Relaxed structures: SrRh2Ga2

Films of SrRh2Ga2 with (010) faces were cut to different thicknesses. Each has the bulk's composition, and bare surfaces. The in-plane lattice was held at the bulk's, and all atoms relaxed.

SrRh2Ga2 (Fddd), relaxed in PBEsol (GPAW):
{"group": "Fddd", "origin": 2, "cell": {"a": 5.701, "b": 10.463, "c": 13.436}, "sites": [["Ga", "16f", 0.125, 0.3075, 0.125], ["Rh", "16g", 0.125, 0.125, 0.0098], ["Sr", "8b", 0.125, 0.125, 0.625]]}

SrRh2Ga2 (Fddd), relaxed in GAM (VASP) (doubtful: it relaxed to a cell whose proportions differ from the given one's by over 8%):
{"group": "Fddd", "origin": 2, "cell": {"a": 5.612, "b": 10.745, "c": 14.075}, "sites": [["Ga", "16f", 0.125, 0.3074, 0.125], ["Rh", "16g", 0.125, 0.125, 0.011], ["Sr", "8b", 0.125, 0.125, 0.625]]}

The (010) surface of SrRh2Ga2 (Fddd), 5.2 Å film, relaxed in r2SCAN (VASP):
10
Lattice="5.7898 0 0 -2.8949 6.7005 0 0 0 17.0289" pbc="T T F"
Ga 0 0 6.647
Sr 1.447 3.35 7.129
Rh 4.429 1.842 7.381
Rh -1.534 4.858 7.381
Ga 2.895 0 7.662
Ga -1.447 3.35 9.367
Rh 2.809 1.508 9.648
Rh 0.086 5.193 9.648
Sr 0 0 9.899
Ga 1.447 3.35 10.382

The (010) surface of SrRh2Ga2 (Fddd), 5.2 Å film, relaxed in PBEsol (GPAW):
10
Lattice="5.7015 0 0 -2.8507 6.7182 0 0 0 17.0289" pbc="T T F"
Ga 0 0 6.665
Sr 1.425 3.359 7.138
Rh 4.37 1.872 7.396
Rh -1.519 4.846 7.396
Ga 2.851 0 7.626
Ga -1.425 3.359 9.402
Rh 2.757 1.487 9.633
Rh 0.094 5.231 9.633
Sr 0 0 9.891
Ga 1.425 3.359 10.364

The (010) surface of SrRh2Ga2 (Fddd), 5.2 Å film, relaxed in GAM (VASP):
10
Lattice="5.6117 0 0 -2.8058 7.0376 0 0 0 17.0289" pbc="T T F"
Ga 0 0 6.501
Sr 1.403 3.519 7.196
Rh 4.315 1.945 7.338
Rh -1.509 5.092 7.338
Ga 2.806 0 7.63
Ga -1.403 3.519 9.399
Rh 2.699 1.573 9.691
Rh 0.106 5.464 9.691
Sr 0 0 9.832
Ga 1.403 3.519 10.527

The (010) surface of SrRh2Ga2 (Fddd), 7.8 Å film, relaxed in r2SCAN (VASP):
15
Lattice="5.7898 0 0 -2.8949 6.7005 0 0 0 19.6447" pbc="T T F"
Ga 0 0 6.591
Sr 1.447 3.35 7.116
Rh 4.37 1.828 7.31
Rh -1.475 4.872 7.31
Ga 2.895 0 7.816
Ga -1.447 3.35 9.213
Sr 0 0 9.822
Rh 2.895 1.496 9.822
Rh 0 5.205 9.822
Ga 1.447 3.35 10.432
Ga 2.895 0 11.829
Rh 1.42 1.828 12.335
Rh 1.475 4.872 12.335
Sr -1.447 3.35 12.529
Ga 0 0 13.053

The (010) surface of SrRh2Ga2 (Fddd), 7.8 Å film, relaxed in PBEsol (GPAW):
15
Lattice="5.7015 0 0 -2.8507 6.7182 0 0 0 19.6447" pbc="T T F"
Ga 0 0 6.619
Sr 1.425 3.359 7.117
Rh 4.31 1.861 7.333
Rh -1.459 4.857 7.333
Ga 2.851 0 7.794
Ga -1.425 3.359 9.258
Sr 0 0 9.822
Rh 2.851 1.473 9.822
Rh 0 5.245 9.822
Ga 1.425 3.359 10.387
Ga 2.851 0 11.851
Rh 1.391 1.861 12.312
Rh 1.459 4.857 12.312
Sr -1.425 3.359 12.528
Ga 0 0 13.025

The (010) surface of SrRh2Ga2 (Fddd), 7.8 Å film, relaxed in GAM (VASP):
15
Lattice="5.6117 0 0 -2.8058 7.0376 0 0 0 19.6447" pbc="T T F"
Ga 0 0 6.471
Sr 1.403 3.519 7.114
Rh 4.245 1.945 7.238
Rh -1.44 5.093 7.238
Ga 2.806 0 7.755
Ga -1.403 3.519 9.21
Sr 0 0 9.822
Rh 2.806 1.542 9.822
Rh 0 5.496 9.822
Ga 1.403 3.519 10.434
Ga 2.806 0 11.889
Rh 1.366 1.945 12.406
Rh 1.44 5.093 12.406
Sr -1.403 3.519 12.531
Ga 0 0 13.173

The (010) surface of SrRh2Ga2 (Fddd), 10.5 Å film, relaxed in r2SCAN (VASP):
20
Lattice="5.7898 0 0 -2.8949 6.7005 0 0 0 22.2605" pbc="T T F"
Ga 0 0 6.594
Sr 1.447 3.35 7.154
Rh 4.358 1.828 7.283
Rh -1.463 4.872 7.283
Ga 2.895 0 7.839
Ga -1.447 3.35 9.177
Sr 0 0 9.818
Rh 2.889 1.531 9.819
Rh 0.006 5.169 9.819
Ga 1.447 3.35 10.511
Ga 2.895 0 11.749
Rh 1.454 1.819 12.442
Sr -1.447 3.35 12.442
Rh 1.441 4.881 12.442
Ga 0 0 13.084
Ga 1.447 3.35 14.422
Rh -0.016 1.522 14.978
Rh 2.911 5.178 14.978
Sr 2.895 0 15.107
Ga -1.447 3.35 15.667

The (010) surface of SrRh2Ga2 (Fddd), 10.5 Å film, relaxed in PBEsol (GPAW):
20
Lattice="5.7015 0 0 -2.8507 6.7182 0 0 0 22.2605" pbc="T T F"
Ga 0 0 6.622
Sr 1.425 3.359 7.167
Rh 4.302 1.862 7.305
Rh -1.451 4.857 7.305
Ga 2.851 0 7.818
Ga -1.425 3.359 9.224
Sr 0 0 9.815
Rh 2.841 1.51 9.821
Rh 0.01 5.208 9.821
Ga 1.425 3.359 10.492
Ga 2.851 0 11.769
Rh 1.435 1.849 12.44
Sr -1.425 3.359 12.445
Rh 1.415 4.869 12.44
Ga 0 0 13.036
Ga 1.425 3.359 14.443
Rh -0.026 1.497 14.955
Rh 2.876 5.221 14.955
Sr 2.851 0 15.094
Ga -1.425 3.359 15.638

The (010) surface of SrRh2Ga2 (Fddd), 10.5 Å film, relaxed in GAM (VASP):
20
Lattice="5.6117 0 0 -2.8058 7.0376 0 0 0 22.2605" pbc="T T F"
Ga 0 0 6.466
Sr 1.403 3.519 7.132
Rh 4.231 1.956 7.18
Rh -1.425 5.081 7.18
Ga 2.806 0 7.719
Ga -1.403 3.519 9.161
Sr 0 0 9.774
Rh 2.794 1.57 9.777
Rh 0.012 5.468 9.777
Ga 1.403 3.519 10.495
Ga 2.806 0 11.766
Rh 1.415 1.949 12.484
Sr -1.403 3.519 12.487
Rh 1.391 5.089 12.484
Ga 0 0 13.1
Ga 1.403 3.519 14.542
Sr 2.806 0 15.128
Rh -0.022 1.562 15.081
Rh 2.828 5.475 15.081
Ga -1.403 3.519 15.795
